Computed properties of ScAlTaNbO8 (P2)

This crystal was modelled from Sc2TaNbO8 (P2; itself made from ScTaO4 by substitution) by replacing 50% of the Sc by Al in an ordered pattern.

How was it computed?
We optimised the atoms and lattice with plane-wave PBEsol in Quantum ESPRESSO, keeping the symmetry. We then ran rSCAN (VASP) on the result. For comparison we relaxed it with the machine-learned potential MACE-MPA-0.

Computing times, on virtual CPUs of a shared server
Method | k-points | One run
PBEsol (Quantum ESPRESSO) | 5×5×5 | 3 min on 8 CPUs
rSCAN (VASP) | 5×5×5 | not given
MACE-MPA-0 | n/a | under 1 s on 1 CPU
One run is the wall time to compute the 12-atom cell from scratch, at fixed geometry with those k-points, plus any analysis of its bands, orbitals and charges, which differs between methods.

Where are the atoms?
The crystal is monoclinic (P2). Its primitive cell in fractional coordinates:
a, b, c = 4.649, 5.577, 4.971 Å; α, β, γ = 90°, 89.88°, 90°
O 0.2381 0.8801 0.1731
O 0.268 0.3957 0.1516
O 0.7619 0.8801 0.8269
O 0.7258 0.623 0.318
O 0.732 0.3957 0.8484
O 0.2107 0.1056 0.6738
O 0.2742 0.623 0.682
O 0.7893 0.1056 0.3262
Al 0.5 0.6661 0
Sc 0.5 0.3323 0.5
Nb 0 0.1786 0
Ta 0 0.8143 0.5

What is known of its stability?
At 0 K, MACE-MPA-0 finds no imaginary vibration in a supercell of 48 atoms. Its PBEsol energy of mixing from Sc2TaNbO8 and Al2TaNbO8 in the P2 structure is +19 meV/atom.

What does the calculation predict?
Method | Band gap (eV) | Formation energy (eV/atom) | Volume per atom (Å³) | Bulk modulus (GPa)
PBEsol | 3.32 | −3.075 | 10.74 | n/a
MACE-MPA-0 | n/a | −3.121 | 11.23 | 184
rSCAN | 3.79 | n/a | n/a | n/a

In PBEsol the gap is indirect; the valence edge is mainly O p.